Relaxed structures: Ga2Al5P5As2

The amount of Cd in Ga2Al5P5As2 was varied, by putting it in place of one Ga atom (next to 3 As and 1 P) in cells of 42 and 28 atoms. In each cell the atoms and the lattice relaxed.

Cd substituting for Ga (next to 3 As and 1 P) in Ga2Al5P5As2 (Cm), 16.7% Cd, relaxed in r2SCAN:
42
Lattice="3.6267 0 -8.9335 -8.6082 -5.8222 0.0022 -8.6082 5.8222 0.0022" pbc="T T T"
As -6.345 -3.881 -8.757
As -6.341 -0.013 -8.643
As -6.341 3.894 -8.643
Al -10.487 -1.915 -7.714
Al -1.878 -0.026 -7.717
Al -10.463 1.941 -7.664
P -3.173 1.941 -7.359
P -3.206 -1.956 -7.342
P -11.814 0.015 -7.34
Cd -7.127 -3.881 -6.319
Ga -7.144 -0.02 -6.348
Ga -7.144 3.902 -6.348
As -8.741 -1.837 -6.012
As -0.133 -0.103 -6.014
As -8.625 1.941 -6.012
Al -4.024 -1.947 -5.084
Al -12.632 0.006 -5.082
Al -4.055 1.941 -5.143
P -5.382 -0.003 -4.776
P -5.382 3.885 -4.776
P -5.271 -3.881 -4.655
Al -9.551 -1.933 -3.72
Al -0.942 -0.008 -3.722
Al -9.541 1.941 -3.722
P -2.302 1.941 -3.529
P -2.281 -1.94 -3.447
P -10.889 -0.001 -3.445
Al -6.337 0 -2.588
Al -6.337 3.881 -2.588
Al -6.303 -3.881 -2.55
P -7.66 -1.941 -2.274
P -16.268 0 -2.272
P -7.678 1.941 -2.249
Al -3.243 1.941 -1.351
Al -3.255 -1.946 -1.285
Al -11.863 0.005 -1.283
P -13.191 -1.943 -0.976
P -4.582 0.002 -0.978
P -13.186 1.941 -0.912
Ga -8.53 -1.966 -0.069
Ga -17.138 0.025 -0.067
Ga -8.537 1.941 -0.034

Cd substituting for Ga (next to 3 As and 1 P) in Ga2Al5P5As2 (Cm), 16.7% Cd, relaxed in PBEsol:
42
Lattice="3.6259 0 -8.9236 -8.6001 -5.8024 0.0046 -8.6001 5.8024 0.0046" pbc="T T T"
As -6.347 -3.868 -8.729
As -6.333 -0.015 -8.634
As -6.333 3.883 -8.634
Al -10.474 -1.908 -7.705
Al -1.874 -0.026 -7.709
Al -10.45 1.934 -7.647
P -3.169 1.934 -7.351
P -3.205 -1.949 -7.333
P -11.805 0.015 -7.328
Cd -7.118 -3.868 -6.301
Ga -7.128 -0.024 -6.34
Ga -7.128 3.892 -6.34
As -8.729 -1.838 -5.999
As -0.129 -0.096 -6.004
As -8.61 1.934 -6.001
Al -4.015 -1.939 -5.079
Al -12.615 0.005 -5.075
Al -4.048 1.934 -5.139
P -5.374 -0.004 -4.769
P -5.374 3.872 -4.769
P -5.27 -3.868 -4.653
Al -9.541 -1.927 -3.706
Al -0.94 -0.007 -3.711
Al -9.53 1.934 -3.713
P -2.302 1.934 -3.525
P -2.28 -1.934 -3.442
P -10.88 0 -3.437
Al -6.33 0.001 -2.586
Al -6.33 3.867 -2.586
Al -6.294 -3.868 -2.547
P -7.651 -1.936 -2.267
P -16.251 0.002 -2.262
P -7.671 1.934 -2.243
Al -3.242 1.934 -1.351
Al -3.255 -1.941 -1.285
Al -11.856 0.007 -1.28
P -13.181 -1.937 -0.972
P -4.581 0.002 -0.977
P -13.178 1.934 -0.903
Ga -8.519 -1.963 -0.07
Ga -17.119 0.029 -0.065
Ga -8.525 1.934 -0.035

Cd substituting for Ga (next to 3 As and 1 P) in Ga2Al5P5As2 (Cm), 25% Cd, relaxed in r2SCAN:
28
Lattice="0.0002 -7.786 -0.0001 -8.6153 1.9466 -0.0037 3.6237 -3.8931 -8.9401" pbc="T T T"
As 2.285 -5.845 -8.766
As 2.259 -9.727 -8.663
Al -1.89 -7.808 -7.696
Al -1.894 -3.871 -7.715
P -3.187 -5.839 -7.351
P -3.24 -1.946 -7.374
Ga 1.456 -9.732 -6.358
Cd 1.475 -5.839 -6.324
As -0.121 -7.883 -6.016
As -0.127 -3.796 -6.027
Al -4.028 -5.842 -5.099
Al -4.043 -1.945 -5.113
P -5.392 -7.784 -4.783
P -5.269 -3.896 -4.68
Al -0.929 -7.804 -3.716
Al -0.957 -3.874 -3.73
P -2.266 -5.854 -3.476
P -2.306 -1.93 -3.475
Al -6.305 -3.891 -2.572
Al -6.345 -0.002 -2.587
P -7.657 -5.827 -2.276
P -7.671 -1.959 -2.284
Al -3.253 -5.838 -1.306
Al -3.26 -1.949 -1.311
P -4.588 0.002 -0.972
P -4.578 -3.895 -0.937
Ga -8.561 -5.843 -0.08
Ga -8.531 -1.943 -0.064

Cd substituting for Ga (next to 3 As and 1 P) in Ga2Al5P5As2 (Cm), 25% Cd, relaxed in PBEsol:
28
Lattice="0 -7.7668 -0.0004 -8.6006 1.9417 -0.0027 3.6184 -3.8839 -8.9233" pbc="T T T"
As 2.256 -9.702 -8.65
As 2.275 -5.832 -8.736
Al -1.886 -7.79 -7.679
Al -1.889 -3.86 -7.7
P -3.238 -1.942 -7.362
P -3.182 -5.825 -7.338
Ga 1.459 -9.708 -6.347
Cd 1.472 -5.825 -6.306
As -0.113 -7.858 -6.003
As -0.118 -3.792 -6.015
Al -4.019 -5.829 -5.092
Al -4.033 -1.94 -5.106
P -5.381 -7.765 -4.775
P -5.264 -3.887 -4.677
Al -0.925 -7.787 -3.705
Al -0.956 -3.863 -3.72
P -2.262 -5.841 -3.472
P -2.304 -1.926 -3.467
Al -6.294 -3.881 -2.569
Al -6.333 -0.003 -2.584
P -7.641 -5.813 -2.269
P -7.658 -1.955 -2.278
Al -3.252 -5.823 -1.307
Al -3.259 -1.945 -1.308
P -4.582 0.002 -0.97
P -4.574 -3.886 -0.934
Ga -8.547 -5.831 -0.082
Ga -8.514 -1.936 -0.065
